Relaxed structures: AlB2N3

In AlB2N3, one Al atom in 5 was replaced by Si, Ge or Cd. All runs used one cell of 30 atoms, in which the atoms and the lattice relaxed.

Si substituting for Al in AlB2N3 (I-4m2), 1 in 5, relaxed in PBEsol (Quantum ESPRESSO):
{"group": "I-4", "cell": {"a": 6.058, "c": 11.818}, "sites": [["Al", "8g", 0.0992, 0.7011, 0.5014], ["B", "4e", 0, 0, 0.3246], ["B", "8g", 0.0962, 0.6979, 0.8248], ["B", "8g", 0.1043, 0.699, 0.1751], ["N", "2c", 0, 0.5, 0.25], ["N", "4f", 0, 0.5, 0.6039], ["N", "8g", 0.0966, 0.1932, 0.0985], ["N", "8g", 0.0974, 0.2, 0.3962], ["N", "8g", 0.1018, 0.2005, 0.75], ["Si", "2a", 0, 0, 0]]}

Ge substituting for Al in AlB2N3 (I-4m2), 1 in 5, relaxed in PBEsol (Quantum ESPRESSO):
{"group": "I-4", "cell": {"a": 6.063, "c": 11.955}, "sites": [["Al", "8g", 0.0976, 0.7014, 0.5011], ["B", "4e", 0, 0, 0.3246], ["B", "8g", 0.0983, 0.6974, 0.8238], ["B", "8g", 0.1036, 0.6985, 0.1762], ["Ge", "2a", 0, 0, 0], ["N", "2c", 0, 0.5, 0.25], ["N", "4f", 0, 0.5, 0.6037], ["N", "8g", 0.0992, 0.2002, 0.3963], ["N", "8g", 0.1005, 0.2004, 0.7501], ["N", "8g", 0.1009, 0.2023, 0.1038]]}

Cd substituting for Al in AlB2N3 (I-4m2), 1 in 5, spin-polarized, relaxed in PBEsol (Quantum ESPRESSO):
{"group": "I-4", "cell": {"a": 6.053, "c": 12.262}, "sites": [["Al", "8g", 0.1031, 0.6985, 0.4994], ["B", "4e", 0, 0, 0.3244], ["B", "8g", 0.0982, 0.6987, 0.1778], ["B", "8g", 0.1045, 0.6987, 0.822], ["Cd", "2a", 0, 0, 0], ["N", "2c", 0, 0.5, 0.25], ["N", "4f", 0, 0.5, 0.6029], ["N", "8g", 0.0964, 0.1999, 0.7504], ["N", "8g", 0.1013, 0.2008, 0.3969], ["N", "8g", 0.1089, 0.2179, 0.1154]]}
